Relaxed structures: NaFeO2

In NaFeO2, every Fe atom was replaced by V, Mn or Co. Each began in the structure of NaFeO2, and the atoms and the lattice relaxed within its symmetry.

NaVO2 (C2/m), spin-polarized, relaxed in PBEsol (Quantum ESPRESSO):
{"group": "C2/m", "cell": {"a": 5.07, "b": 2.904, "c": 5.712, "beta": 107.55}, "sites": [["Na", "2a", 0, 0, 0], ["O", "4i", 0.2317, 0, 0.7054], ["V", "2d", 0, 0.5, 0.5]]}

NaMnO2 (C2/m), spin-polarized, relaxed in PBEsol (Quantum ESPRESSO):
{"group": "C2/m", "cell": {"a": 5.701, "b": 2.842, "c": 5.795, "beta": 113.48}, "sites": [["Mn", "2d", 0, 0.5, 0.5], ["Na", "2a", 0, 0, 0], ["O", "4i", 0.2016, 0, 0.7051]]}

NaCoO2 (R-3m), relaxed in PBEsol (Quantum ESPRESSO):
{"group": "R-3m", "cell": {"a": 2.891, "c": 15.449}, "sites": [["Co", "3b", 0, 0, 0.5], ["Na", "3a", 0, 0, 0], ["O", "6c", 0, 0, 0.2289]]}
